Relaxed structures: CsSnSe3

Films of CsSnSe3 with (100) faces were cut to different thicknesses. Each has the bulk's composition, and bare surfaces. The in-plane lattice was held at the bulk's, and all atoms relaxed.

The (100) surface of CsSnSe3 (P-1), 5.9 Å film, relaxed in r2SCAN (VASP):
10
Lattice="7.6827 0.0233 0 -1.3562 7.9708 0 0 0 16.9961" pbc="T T F"
Se 6.402 4.127 6.755
Cs 2.611 5.502 6.767
Se 3.096 1.436 6.927
Se 7.052 0.079 7.571
Sn 5.296 2.014 7.766
Sn 6.567 4.901 9.23
Se 4.81 6.836 9.425
Se 1.084 5.455 10.069
Cs 1.569 1.389 10.229
Se 5.461 2.788 10.241

The (100) surface of CsSnSe3 (P-1), 5.9 Å film, relaxed in PBEsol (VASP):
10
Lattice="7.4946 0.0007 0 -1.3462 7.8954 0 0 0 16.9961" pbc="T T F"
Se 6.212 4.123 6.76
Cs 2.535 5.461 6.816
Se 2.949 1.378 6.923
Se 6.903 0.02 7.549
Sn 5.156 1.97 7.746
Sn 6.396 4.842 9.25
Se 4.649 6.792 9.447
Se 1.109 5.433 10.073
Cs 1.523 1.349 10.18
Se 5.34 2.689 10.236

The (100) surface of CsSnSe3 (P-1), 11.8 Å film, relaxed in r2SCAN (VASP):
20
Lattice="7.6827 0.0233 0 -1.3562 7.9708 0 0 0 22.8799" pbc="T T F"
Se 3.053 1.606 6.487
Cs 2.479 5.482 6.891
Se 6.409 4.189 7.189
Se 5.345 7.827 7.435
Sn 5.163 1.99 7.63
Se 4.814 6.997 9.622
Cs 1.354 1.485 9.682
Sn 6.127 4.752 9.817
Se 4.974 2.46 10.175
Se 0.886 5.117 10.38
Se 5.384 5.22 12.5
Se 1.296 7.877 12.705
Sn 0.143 5.586 13.063
Cs 6.272 0.882 13.198
Se 1.456 3.341 13.258
Sn 2.463 0.377 15.25
Se 0.925 2.51 15.444
Se -0.139 6.148 15.691
Cs 3.79 4.856 15.989
Se 4.573 0.761 16.393

The (100) surface of CsSnSe3 (P-1), 11.8 Å film, relaxed in PBEsol (VASP):
20
Lattice="7.4946 0.0007 0 -1.3462 7.8954 0 0 0 22.8799" pbc="T T F"
Se 2.979 1.555 6.505
Cs 2.507 5.359 6.99
Se 6.329 4.122 7.186
Se 5.292 7.67 7.439
Sn 5.11 1.892 7.626
Cs 1.365 1.48 9.664
Se 4.805 6.895 9.681
Sn 6.061 4.633 9.797
Se 4.941 2.336 10.183
Se 0.983 5.004 10.475
Se 5.103 5.212 12.405
Se 1.146 7.88 12.697
Sn 0.025 5.584 13.083
Cs 6.067 0.841 13.216
Se 1.281 3.321 13.199
Sn 2.322 0.429 15.254
Se 0.794 2.547 15.441
Se -0.243 6.095 15.694
Cs 3.58 4.857 15.889
Se 4.453 0.766 16.375

The (100) surface of CsSnSe3 (P-1), 17.7 Å film, relaxed in r2SCAN (VASP):
30
Lattice="7.6827 0.0233 0 -1.3562 7.9708 0 0 0 28.7637" pbc="T T F"
Se 3.156 1.576 6.489
Cs 2.61 5.485 6.863
Se 6.519 4.208 7.096
Se 5.531 7.866 7.339
Sn 5.307 1.983 7.543
Se 4.942 7.018 9.507
Sn 6.23 4.763 9.711
Cs 1.534 1.404 9.769
Se 5.143 2.446 10.089
Se 0.949 5.152 10.408
Se 5.31 5.254 12.335
Sn 0.042 5.555 13.049
Se 1.155 7.861 13.065
Cs 6.132 0.856 13.172
Se 1.269 3.259 13.262
Se 0.764 2.531 15.502
Cs 3.584 4.956 15.591
Sn 1.991 0.235 15.715
Se -0.478 5.899 15.699
Se 4.406 0.558 16.429
Se 1.084 0.637 18.355
Se 4.573 3.367 18.675
Cs 0.499 4.386 18.994
Sn 3.486 1.05 19.052
Se 3.417 6.766 19.256
Sn 4.408 3.829 21.22
Se 2.829 5.917 21.425
Se 3.197 1.605 21.668
Cs 7.106 0.328 21.9
Se 6.56 4.237 22.274

The (100) surface of CsSnSe3 (P-1), 17.7 Å film, relaxed in PBEsol (VASP):
30
Lattice="7.4946 0.0007 0 -1.3462 7.8954 0 0 0 28.7637" pbc="T T F"
Se 3.014 1.514 6.579
Cs 2.578 5.383 6.995
Se 6.353 4.147 7.125
Se 5.425 7.717 7.405
Sn 5.19 1.891 7.597
Se 4.872 6.917 9.621
Sn 6.121 4.65 9.731
Cs 1.507 1.392 9.817
Se 5.074 2.329 10.158
Se 1.018 5.049 10.472
Se 5.098 5.215 12.314
Sn 0.018 5.502 13.056
Se 1.091 7.829 13.056
Cs 6.007 0.806 13.216
Se 1.227 3.207 13.246
Se 0.739 2.519 15.518
Cs 3.454 4.921 15.548
Sn 1.949 0.224 15.708
Se -0.471 5.792 15.707
Se 4.363 0.512 16.449
Se 0.949 0.677 18.292
Se 4.387 3.397 18.606
Cs 0.46 4.334 18.946
Sn 3.34 1.076 19.032
Se 3.243 6.705 19.142
Sn 4.271 3.835 21.166
Se 2.69 5.904 21.359
Se 3.108 1.579 21.639
Cs 6.883 0.343 21.769
Se 6.447 4.213 22.185
